Relaxed structures from a DFT study of In on Zr's site in ZrO2 (Pca21)

They can include metastable forms and reference structures, such as a clean host or a free molecule. Learned potentials proposed many of the starting structures, and made any amorphous part.

A periodic cell (InO64Zr31, net moment 1 μB), relaxed in HSE06:
96
Lattice="10.5722 0 0 5.2861 -10.1442 0 5.2861 0 -10.1948" pbc="T T T"
Zr 16.021 -8.969 -10.184
Zr 13.375 -6.271 -10.183
Zr 15.997 -3.869 -10.175
In 10.803 -9.037 -10.109
Zr 18.596 -6.188 -10.147
O 14.668 -9.973 -8.926
O 19.91 -9.996 -8.909
O 12.012 -5.249 -8.918
O 17.281 -5.228 -8.891
O 9.362 -4.9 -8.929
O 14.654 -4.907 -8.91
O 6.764 -0.23 -8.858
O 12.006 -0.177 -8.925
O 16.592 -7.929 -8.401
O 8.645 -7.252 -8.374
O 13.946 -7.287 -8.384
O 5.994 -2.874 -8.361
O 11.292 -2.874 -8.391
O 8.662 -2.21 -8.377
O 13.937 -2.219 -8.391
O 11.31 -7.929 -8.275
Zr 18.355 -8.956 -7.665
Zr 13.053 -8.957 -7.622
Zr 10.406 -6.262 -7.625
Zr 15.69 -6.262 -7.632
Zr 7.766 -3.862 -7.624
Zr 13.05 -3.885 -7.643
Zr 5.121 -1.18 -7.637
Zr 10.417 -1.191 -7.647
O 9.137 -9.96 -6.363
O 14.434 -9.972 -6.375
O 6.487 -5.239 -6.36
O 11.778 -5.247 -6.353
O 9.13 -4.89 -6.361
O 14.414 -4.897 -6.371
O 11.788 -0.171 -6.382
O 6.492 -0.175 -6.344
O 7.217 -7.936 -5.851
O 12.521 -7.956 -5.784
O 9.862 -7.261 -5.806
O 15.143 -7.264 -5.829
O 7.213 -2.86 -5.831
O 12.497 -2.864 -5.834
O 4.562 -2.193 -5.831
O 9.86 -2.201 -5.835
Zr 10.737 -8.956 -5.085
Zr 16.035 -8.955 -5.111
Zr 8.099 -6.266 -5.094
Zr 13.37 -6.251 -5.091
Zr 5.45 -3.864 -5.111
Zr 10.737 -3.878 -5.081
Zr 8.102 -1.177 -5.095
Zr 13.377 -1.179 -5.095
O 9.367 -9.973 -3.818
O 14.655 -9.961 -3.838
O 6.723 -5.236 -3.823
O 12.015 -5.244 -3.801
O 9.368 -4.896 -3.814
O 14.653 -4.878 -3.842
O 6.724 -0.183 -3.814
O 12.004 -0.159 -3.835
O 6.011 -7.92 -3.318
O 11.294 -7.944 -3.267
O 8.648 -7.276 -3.283
O 13.957 -7.263 -3.268
O 5.997 -2.87 -3.289
O 11.289 -2.867 -3.273
O 3.351 -2.198 -3.278
O 8.648 -2.211 -3.3
Zr 13.067 -8.97 -2.564
Zr 5.144 -6.215 -2.641
Zr 7.75 -8.959 -2.536
Zr 10.401 -6.264 -2.544
Zr 7.767 -3.869 -2.545
Zr 13.042 -3.874 -2.528
Zr 5.12 -1.181 -2.547
Zr 10.413 -1.165 -2.541
O 9.145 -9.96 -1.269
O 14.378 -10.025 -1.319
O 6.439 -5.271 -1.267
O 3.835 -4.937 -1.28
O 9.103 -4.912 -1.267
O 1.264 -0.246 -1.293
O 6.48 -0.151 -1.272
O 11.747 -5.238 -1.249
O 7.203 -7.908 -0.768
O 4.516 -7.331 -0.774
O 12.61 -7.92 -0.739
O 9.886 -7.279 -0.73
O 1.939 -2.904 -0.7
O 7.205 -2.877 -0.747
O 4.568 -2.21 -0.748
O 9.854 -2.213 -0.743
Zr 5.444 -3.885 0.001
Zr 2.814 -1.19 -0.005
Zr 8.092 -1.182 -0.003

A periodic cell (InO64Zr31, charge +1), relaxed in DD-RSH-CAM:
96
Lattice="10.5722 0 0 5.2861 -10.1442 0 5.2861 0 -10.1948" pbc="T T T"
Zr 15.997 -8.947 -10.176
Zr 10.715 -3.884 -10.159
Zr 15.995 -3.818 -10.156
Zr 8.089 -1.186 -10.18
Zr 13.332 -1.193 -10.157
Zr 18.499 -6.193 -10.078
Zr 13.427 -6.13 -10.125
In 10.674 -9.195 -10.01
O 14.674 -9.982 -8.917
O 12.011 -5.222 -8.899
O 17.277 -5.191 -8.857
O 9.352 -4.913 -8.904
O 14.665 -4.912 -8.891
O 11.993 -0.145 -8.911
O 19.867 -10.072 -8.815
O 6.763 -0.233 -8.848
O 16.62 -7.862 -8.47
O 8.717 -7.347 -8.528
O 13.951 -7.3 -8.437
O 6 -2.857 -8.365
O 11.293 -2.845 -8.418
O 13.929 -2.272 -8.397
O 8.665 -2.226 -8.408
O 11.328 -7.943 -8.309
Zr 18.339 -8.97 -7.644
Zr 13.037 -8.938 -7.609
Zr 10.404 -6.288 -7.63
Zr 15.677 -6.271 -7.594
Zr 13.023 -3.873 -7.589
Zr 7.773 -3.842 -7.585
Zr 5.11 -1.227 -7.571
Zr 10.392 -1.197 -7.628
O 14.387 -10 -6.359
O 11.745 -0.159 -6.376
O 9.088 -9.994 -6.318
O 6.442 -5.218 -6.342
O 11.721 -5.24 -6.33
O 9.083 -4.936 -6.345
O 14.364 -4.934 -6.344
O 6.449 -0.154 -6.324
O 17.749 -7.899 -5.945
O 9.814 -7.314 -5.883
O 15.1 -7.308 -5.871
O 9.819 -2.245 -5.859
O 12.493 -7.932 -5.804
O 12.452 -2.853 -5.845
O 7.178 -2.826 -5.846
O 4.52 -2.238 -5.842
Zr 16.01 -8.96 -5.109
Zr 10.724 -8.947 -5.073
Zr 8.084 -6.299 -5.087
Zr 5.438 -3.87 -5.089
Zr 10.714 -3.881 -5.051
Zr 8.085 -1.176 -5.065
Zr 13.36 -1.215 -5.078
Zr 13.362 -6.271 -5.043
O 9.371 -9.994 -3.794
O 14.681 -9.978 -3.811
O 6.744 -5.219 -3.818
O 12.041 -5.231 -3.77
O 9.38 -4.924 -3.793
O 14.677 -4.883 -3.81
O 6.734 -0.155 -3.796
O 12.018 -0.168 -3.84
O 6.107 -7.888 -3.453
O 11.322 -7.897 -3.307
O 8.693 -7.33 -3.349
O 14.037 -7.304 -3.262
O 11.309 -2.854 -3.269
O 6.023 -2.834 -3.322
O 3.358 -2.232 -3.29
O 8.675 -2.207 -3.302
Zr 5.241 -6.214 -2.656
Zr 7.773 -9.015 -2.618
Zr 13.057 -8.948 -2.539
Zr 10.394 -6.267 -2.53
Zr 13.057 -3.896 -2.497
Zr 7.762 -3.841 -2.528
Zr 5.122 -1.198 -2.527
Zr 10.409 -1.174 -2.517
O 9.092 -9.964 -1.254
O 14.342 -10 -1.259
O 6.475 -5.124 -1.295
O 1.242 -0.156 -1.283
O 6.426 -0.126 -1.254
O 3.829 -5.166 -1.249
O 11.702 -5.219 -1.216
O 9.117 -4.853 -1.238
O 7.038 -7.678 -0.94
O 5.614 -7.463 -0.891
O 12.557 -7.881 -0.776
O 9.743 -7.309 -0.78
O 7.179 -2.812 -0.768
O 4.52 -2.272 -0.792
O 1.93 -2.891 -0.716
O 9.852 -2.173 -0.731

A periodic cell (InO64Zr31, charge -1), relaxed in DD-RSH-CAM:
96
Lattice="10.5722 0 0 5.2861 -10.1442 0 5.2861 0 -10.1948" pbc="T T T"
Zr 16.011 -8.951 -10.179
Zr 13.375 -6.265 -10.178
Zr 18.677 -6.277 -10.179
Zr 10.724 -3.875 -10.179
Zr 16.023 -3.883 -10.17
Zr 8.073 -1.179 -10.181
Zr 13.372 -1.193 -10.179
In 10.745 -8.918 -10.132
O 14.673 -9.992 -8.912
O 19.927 -10.004 -8.906
O 12.04 -5.22 -8.911
O 17.322 -5.23 -8.902
O 9.393 -4.915 -8.908
O 14.685 -4.916 -8.902
O 6.77 -0.191 -8.859
O 12.019 -0.163 -8.916
O 16.595 -7.925 -8.403
O 8.66 -7.288 -8.39
O 13.961 -7.302 -8.412
O 6.016 -2.853 -8.397
O 11.307 -2.849 -8.403
O 8.666 -2.234 -8.402
O 13.951 -2.232 -8.399
O 11.335 -7.897 -8.289
Zr 18.349 -8.963 -7.649
Zr 13.05 -8.948 -7.615
Zr 10.411 -6.263 -7.615
Zr 15.703 -6.267 -7.631
Zr 7.767 -3.88 -7.628
Zr 13.057 -3.879 -7.625
Zr 5.128 -1.179 -7.638
Zr 10.406 -1.195 -7.637
O 9.112 -9.986 -6.36
O 14.4 -9.999 -6.362
O 6.46 -5.226 -6.356
O 11.752 -5.222 -6.352
O 9.1 -4.915 -6.35
O 14.394 -4.92 -6.358
O 11.757 -0.159 -6.373
O 6.464 -0.159 -6.339
O 7.207 -7.923 -5.864
O 15.133 -7.299 -5.865
O 7.2 -2.848 -5.854
O 4.557 -2.225 -5.854
O 9.846 -2.228 -5.86
O 12.505 -7.935 -5.809
O 9.849 -7.286 -5.83
O 12.487 -2.848 -5.85
Zr 16.028 -8.956 -5.092
Zr 10.739 -8.949 -5.072
Zr 8.092 -6.274 -5.072
Zr 13.386 -6.267 -5.07
Zr 5.449 -3.878 -5.076
Zr 10.735 -3.875 -5.069
Zr 8.096 -1.195 -5.075
Zr 13.386 -1.192 -5.083
O 9.402 -9.999 -3.813
O 14.693 -9.992 -3.825
O 6.767 -5.215 -3.814
O 12.045 -5.223 -3.808
O 9.405 -4.922 -3.807
O 14.69 -4.925 -3.808
O 6.759 -0.157 -3.802
O 12.04 -0.149 -3.829
O 6.021 -7.911 -3.332
O 11.297 -7.923 -3.296
O 8.666 -7.298 -3.307
O 13.946 -7.301 -3.311
O 6.016 -2.843 -3.31
O 11.304 -2.846 -3.3
O 3.372 -2.226 -3.306
O 8.664 -2.239 -3.324
Zr 7.753 -8.951 -2.523
Zr 13.058 -8.957 -2.523
Zr 5.122 -6.282 -2.508
Zr 10.412 -6.27 -2.526
Zr 7.768 -3.875 -2.528
Zr 13.052 -3.876 -2.522
Zr 5.124 -1.191 -2.526
Zr 10.416 -1.178 -2.513
O 14.324 -10.07 -1.321
O 9.109 -9.979 -1.262
O 6.455 -5.207 -1.266
O 11.751 -5.229 -1.261
O 3.816 -4.895 -1.26
O 9.103 -4.92 -1.263
O 1.216 -0.192 -1.282
O 6.437 -0.15 -1.261
O 7.226 -7.872 -0.805
O 4.512 -7.254 -0.783
O 9.855 -7.285 -0.752
O 7.187 -2.844 -0.765
O 4.548 -2.217 -0.758
O 9.84 -2.244 -0.755
O 12.479 -7.931 -0.75
O 1.913 -2.859 -0.744

A periodic cell (InO64Zr31, net moment 1 μB), relaxed in DD-RSH-CAM:
96
Lattice="10.5722 0 0 5.2861 -10.1442 0 5.2861 0 -10.1948" pbc="T T T"
Zr 16.019 -8.961 -10.171
Zr 13.372 -6.278 -10.169
Zr 10.726 -3.882 -10.179
Zr 15.992 -3.861 -10.158
Zr 8.099 -1.198 -10.186
Zr 13.377 -1.185 -10.183
In 10.821 -9.042 -10.087
Zr 18.585 -6.204 -10.133
O 14.694 -9.993 -8.918
O 19.936 -10.017 -8.9
O 12.037 -5.228 -8.912
O 17.304 -5.209 -8.884
O 9.384 -4.924 -8.926
O 14.679 -4.927 -8.903
O 12.032 -0.156 -8.918
O 6.795 -0.215 -8.844
O 16.608 -7.904 -8.423
O 8.658 -7.276 -8.397
O 13.964 -7.309 -8.406
O 6.01 -2.851 -8.384
O 11.307 -2.853 -8.414
O 8.679 -2.235 -8.401
O 13.953 -2.243 -8.415
O 11.331 -7.907 -8.3
Zr 18.358 -8.952 -7.652
Zr 13.058 -8.948 -7.603
Zr 10.407 -6.27 -7.616
Zr 15.692 -6.266 -7.616
Zr 7.769 -3.856 -7.61
Zr 13.051 -3.879 -7.63
Zr 5.124 -1.186 -7.622
Zr 10.42 -1.197 -7.633
O 9.11 -9.981 -6.355
O 14.409 -9.993 -6.366
O 6.46 -5.218 -6.352
O 9.102 -4.912 -6.355
O 14.385 -4.919 -6.364
O 11.761 -0.151 -6.373
O 11.75 -5.229 -6.345
O 6.466 -0.154 -6.336
O 7.2 -7.914 -5.875
O 7.196 -2.836 -5.855
O 12.479 -2.842 -5.857
O 4.544 -2.214 -5.856
O 9.842 -2.225 -5.858
O 12.504 -7.934 -5.803
O 9.845 -7.284 -5.832
O 15.126 -7.286 -5.849
Zr 10.731 -8.951 -5.071
Zr 16.032 -8.95 -5.094
Zr 8.097 -6.276 -5.08
Zr 13.366 -6.258 -5.074
Zr 5.448 -3.853 -5.102
Zr 10.734 -3.872 -5.067
Zr 8.098 -1.182 -5.08
Zr 13.372 -1.186 -5.08
O 9.392 -9.994 -3.81
O 14.678 -9.979 -3.829
O 6.746 -5.216 -3.816
O 12.041 -5.224 -3.793
O 9.392 -4.916 -3.808
O 14.681 -4.894 -3.84
O 6.746 -0.164 -3.807
O 12.029 -0.137 -3.827
O 6.028 -7.894 -3.34
O 11.308 -7.921 -3.292
O 8.665 -7.297 -3.305
O 13.979 -7.28 -3.278
O 6.013 -2.849 -3.314
O 11.303 -2.844 -3.295
O 3.365 -2.221 -3.301
O 8.662 -2.232 -3.322
Zr 5.156 -6.208 -2.639
Zr 7.754 -8.952 -2.519
Zr 13.063 -8.962 -2.548
Zr 10.403 -6.268 -2.529
Zr 7.77 -3.861 -2.529
Zr 13.042 -3.868 -2.511
Zr 5.122 -1.19 -2.534
Zr 10.414 -1.168 -2.526
O 9.12 -9.982 -1.262
O 14.354 -10.039 -1.314
O 6.413 -5.25 -1.262
O 3.804 -4.965 -1.277
O 9.076 -4.931 -1.261
O 1.243 -0.23 -1.282
O 6.454 -0.134 -1.267
O 11.719 -5.219 -1.237
O 7.194 -7.889 -0.786
O 12.589 -7.903 -0.76
O 4.534 -7.344 -0.778
O 9.868 -7.299 -0.753
O 7.188 -2.853 -0.769
O 4.55 -2.236 -0.772
O 9.837 -2.233 -0.767
O 1.921 -2.882 -0.722
